Relaxed structures: Sc2ZrAl5

Films of Sc2ZrAl5 with (100) faces were cut to different thicknesses. Each has the bulk's composition, and bare surfaces. Indices refer to the conventional cell of the ordered crystal (I4/mmm). The in-plane lattice was held at the bulk's, and all atoms relaxed.

Sc2ZrAl5 (I4/mmm), relaxed in PBEsol:
{"group": "I4/mmm", "cell": {"a": 4.082, "c": 17.11}, "sites": [["Al", "2b", 0, 0, 0.5], ["Al", "8g", 0, 0.5, 0.123], ["Sc", "4e", 0, 0, 0.2382], ["Zr", "2a", 0, 0, 0]]}

The (100) surface of Sc2ZrAl5 (I4/mmm), 4.1 Å film, relaxed in r2SCAN:
16
Lattice="17.1864 0 0 0 4.1047 0 0 0 15.0411" pbc="T T F"
Zr 8.593 2.052 6.145
Sc 4.338 2.052 6.357
Sc 12.849 2.052 6.357
Al 6.529 0 6.477
Al 10.657 0 6.477
Al 1.988 0 6.726
Al 15.199 0 6.726
Al 0 2.052 6.759
Al 8.593 0 8.282
Al 6.605 2.052 8.316
Al 10.581 2.052 8.316
Al 2.064 2.052 8.564
Al 15.122 2.052 8.564
Sc 4.256 0 8.684
Sc 12.931 0 8.684
Zr 0 0 8.897

The (100) surface of Sc2ZrAl5 (I4/mmm), 4.1 Å film, relaxed in PBEsol:
16
Lattice="17.1098 0 0 0 4.0824 0 0 0 15.0411" pbc="T T F"
Zr 8.555 2.041 6.177
Sc 4.326 2.041 6.369
Sc 12.784 2.041 6.369
Al 6.494 0 6.475
Al 10.616 0 6.475
Al 1.997 0 6.717
Al 15.113 0 6.717
Al 0 2.041 6.754
Al 8.555 0 8.287
Al 6.558 2.041 8.324
Al 10.552 2.041 8.324
Al 2.061 2.041 8.566
Al 15.049 2.041 8.566
Sc 4.229 0 8.672
Sc 12.881 0 8.672
Zr 0 0 8.864

The (100) surface of Sc2ZrAl5 (I4/mmm), 6.1 Å film, relaxed in r2SCAN:
24
Lattice="17.1864 0 0 0 4.1047 0 0 0 17.0823" pbc="T T F"
Sc 4.439 2.052 6.293
Sc 12.747 2.052 6.293
Al 2.047 0 6.479
Al 15.139 0 6.479
Al 0 2.052 6.497
Al 6.532 0 6.617
Al 10.654 0 6.617
Zr 8.593 2.052 6.57
Zr 0 0 8.541
Sc 4.069 0 8.541
Al 8.593 0 8.541
Sc 13.118 0 8.541
Al 2.071 2.052 8.541
Al 6.423 2.052 8.541
Al 10.764 2.052 8.541
Al 15.115 2.052 8.541
Al 6.532 0 10.465
Al 10.654 0 10.465
Zr 8.593 2.052 10.513
Al 2.047 0 10.604
Al 15.139 0 10.604
Al 0 2.052 10.585
Sc 4.439 2.052 10.79
Sc 12.747 2.052 10.79

The (100) surface of Sc2ZrAl5 (I4/mmm), 6.1 Å film, relaxed in PBEsol:
24
Lattice="17.1098 0 0 0 4.0824 0 0 0 17.0823" pbc="T T F"
Sc 4.422 2.041 6.317
Sc 12.688 2.041 6.317
Al 2.053 0 6.492
Al 15.057 0 6.492
Al 0 2.041 6.51
Al 6.501 0 6.614
Al 10.609 0 6.614
Zr 8.555 2.041 6.594
Zr 0 0 8.541
Sc 4.055 0 8.541
Al 8.555 0 8.541
Sc 13.055 0 8.541
Al 2.074 2.041 8.541
Al 6.388 2.041 8.541
Al 10.722 2.041 8.541
Al 15.036 2.041 8.541
Al 6.501 0 10.469
Al 10.609 0 10.469
Zr 8.555 2.041 10.489
Al 2.053 0 10.59
Al 15.057 0 10.59
Al 0 2.041 10.573
Sc 4.422 2.041 10.765
Sc 12.688 2.041 10.765

The (100) surface of Sc2ZrAl5 (I4/mmm), 8.2 Å film, relaxed in r2SCAN:
32
Lattice="17.1864 0 0 0 4.1047 0 0 0 19.1234" pbc="T T F"
Sc 4.376 2.052 6.272
Sc 12.81 2.052 6.272
Al 1.969 0 6.519
Al 6.49 0 6.518
Al 10.696 0 6.518
Al 15.218 0 6.519
Al 0 2.052 6.545
Zr 8.593 2.052 6.505
Al 8.593 0 8.445
Al 6.429 2.052 8.428
Al 10.758 2.052 8.428
Sc 4.055 0 8.475
Sc 13.132 0 8.475
Al 2.061 2.052 8.522
Al 15.126 2.052 8.522
Zr 0 0 8.714
Zr 8.593 2.052 10.409
Al 6.533 0 10.601
Al 10.654 0 10.601
Sc 4.539 2.052 10.648
Sc 12.648 2.052 10.648
Al 2.164 0 10.696
Al 15.022 0 10.696
Al 0 2.052 10.678
Zr 0 0 12.619
Al 8.593 0 12.579
Al 2.103 2.052 12.606
Al 6.625 2.052 12.604
Al 10.562 2.052 12.604
Al 15.084 2.052 12.606
Sc 4.217 0 12.852
Sc 12.969 0 12.852

The (100) surface of Sc2ZrAl5 (I4/mmm), 8.2 Å film, relaxed in PBEsol:
32
Lattice="17.1098 0 0 0 4.0824 0 0 0 19.1234" pbc="T T F"
Sc 4.355 2.041 6.297
Sc 12.755 2.041 6.297
Al 1.974 0 6.53
Al 6.461 0 6.524
Al 10.649 0 6.524
Al 15.136 0 6.53
Zr 8.555 2.041 6.532
Al 0 2.041 6.557
Al 6.393 2.041 8.437
Al 10.717 2.041 8.437
Sc 4.04 0 8.482
Al 8.555 0 8.454
Sc 13.07 0 8.482
Al 2.06 2.041 8.538
Al 15.05 2.041 8.538
Zr 0 0 8.716
Zr 8.555 2.041 10.407
Al 6.495 0 10.585
Al 10.615 0 10.585
Sc 4.515 2.041 10.641
Sc 12.595 2.041 10.641
Al 2.162 0 10.687
Al 14.948 0 10.687
Al 0 2.041 10.67
Zr 0 0 12.592
Al 8.555 0 12.567
Al 2.094 2.041 12.6
Al 6.581 2.041 12.593
Al 10.528 2.041 12.593
Al 15.016 2.041 12.6
Sc 4.2 0 12.826
Sc 12.91 0 12.826

The (100) surface of Sc2ZrAl5 (I4/mmm), 10.2 Å film, relaxed in r2SCAN:
40
Lattice="17.1864 0 0 0 4.1047 0 0 0 21.1645" pbc="T T F"
Sc 4.422 2.052 6.262
Sc 12.764 2.052 6.262
Al 1.992 0 6.444
Al 15.194 0 6.444
Al 0 2.052 6.466
Al 6.525 0 6.567
Al 10.661 0 6.567
Zr 8.593 2.052 6.566
Sc 4.061 0 8.448
Sc 13.125 0 8.448
Al 8.593 0 8.534
Al 2.072 2.052 8.452
Al 6.448 2.052 8.472
Al 10.739 2.052 8.472
Al 15.114 2.052 8.452
Zr 0 0 8.616
Al 2.133 0 10.582
Al 6.486 0 10.582
Al 10.7 0 10.582
Al 15.053 0 10.582
Al 0 2.052 10.582
Sc 4.505 2.052 10.582
Zr 8.593 2.052 10.582
Sc 12.681 2.052 10.582
Zr 0 0 12.548
Al 8.593 0 12.63
Sc 4.061 0 12.717
Sc 13.125 0 12.717
Al 2.072 2.052 12.713
Al 6.448 2.052 12.692
Al 10.739 2.052 12.692
Al 15.114 2.052 12.713
Al 6.525 0 14.598
Al 10.661 0 14.598
Zr 8.593 2.052 14.599
Al 1.992 0 14.72
Al 15.194 0 14.72
Al 0 2.052 14.699
Sc 4.422 2.052 14.903
Sc 12.764 2.052 14.903

The (100) surface of Sc2ZrAl5 (I4/mmm), 10.2 Å film, relaxed in PBEsol:
40
Lattice="17.1098 0 0 0 4.0824 0 0 0 21.1645" pbc="T T F"
Sc 4.397 2.041 6.29
Sc 12.713 2.041 6.29
Al 1.995 0 6.458
Al 15.115 0 6.458
Al 0 2.041 6.482
Al 6.494 0 6.577
Al 10.615 0 6.577
Zr 8.555 2.041 6.601
Sc 4.044 0 8.457
Al 8.555 0 8.548
Sc 13.066 0 8.457
Al 2.07 2.041 8.473
Al 6.409 2.041 8.486
Al 10.701 2.041 8.486
Al 15.04 2.041 8.473
Zr 0 0 8.626
Al 2.131 0 10.582
Al 6.447 0 10.582
Al 10.663 0 10.582
Al 14.979 0 10.582
Al 0 2.041 10.582
Sc 4.477 2.041 10.582
Zr 8.555 2.041 10.582
Sc 12.633 2.041 10.582
Zr 0 0 12.539
Al 8.555 0 12.616
Sc 4.044 0 12.707
Sc 13.066 0 12.707
Al 2.07 2.041 12.691
Al 6.409 2.041 12.679
Al 10.701 2.041 12.679
Al 15.04 2.041 12.691
Al 6.494 0 14.588
Al 10.615 0 14.588
Zr 8.555 2.041 14.563
Al 1.995 0 14.706
Al 15.115 0 14.706
Al 0 2.041 14.683
Sc 4.397 2.041 14.874
Sc 12.713 2.041 14.874
